Relaxed structures: Si

Superlattices of Si and Ge were built with (001) interfaces. Each has n planes of Si and then n of Ge, and n was varied. Each stands free: its atoms and lattice relaxed, so the two kinds of layer share one in-plane lattice. The two pure crystals are given unstrained, in the same structure.

SiGe (F-43m), 1 + 1 superlattice, relaxed in PBE (GPAW):
{"group": "F-43m", "cell": {"a": 5.613}, "sites": [["Ge", "4d", 0.25, 0.25, 0.75], ["Si", "4b", 0, 0, 0.5]]}

SiGe (Pmma), 2 + 2 superlattice, relaxed in PBE (GPAW):
{"group": "Pmma", "cell": {"a": 3.964, "b": 3.973, "c": 5.61}, "sites": [["Ge", "2e", 0.25, 0, 0.6314], ["Si", "2f", 0.25, 0.5, 0.8811]]}

SiGe (I-4m2), 3 + 3 superlattice, relaxed in PBE (GPAW):
{"group": "I-4m2", "cell": {"a": 3.978, "c": 16.757}, "sites": [["Ge", "2d", 0, 0.5, 0.75], ["Ge", "4e", 0, 0, 0.1628], ["Si", "2b", 0, 0, 0.5], ["Si", "4f", 0, 0.5, 0.0795]]}

SiGe (Pmma), 4 + 4 superlattice, relaxed in PBE (GPAW):
{"group": "Pmma", "cell": {"a": 3.972, "b": 3.967, "c": 11.221}, "sites": [["Ge", "2e", 0.25, 0, 0.0651], ["Ge", "2f", 0.25, 0.5, 0.196], ["Si", "2e", 0.25, 0, 0.5599], ["Si", "2f", 0.25, 0.5, 0.6791]]}
